Relaxed structures: Cs3PBr6

In Cs3PBr6, every Cs atom was replaced by K, Rb or Tl. Each began in the structure of Cs3PBr6, and the atoms and the lattice relaxed within its symmetry.

Tl3PBr6 (Fm-3m), held on the lattice of Cs3PBr6, relaxed in PBE (GPAW):
{"group": "Fm-3m", "cell": {"a": 11.989}, "sites": [["Br", "24e", 0, 0, 0.22], ["P", "4a", 0, 0, 0], ["Tl", "4b", 0, 0, 0.5], ["Tl", "8c", 0.25, 0.25, 0.25]]}
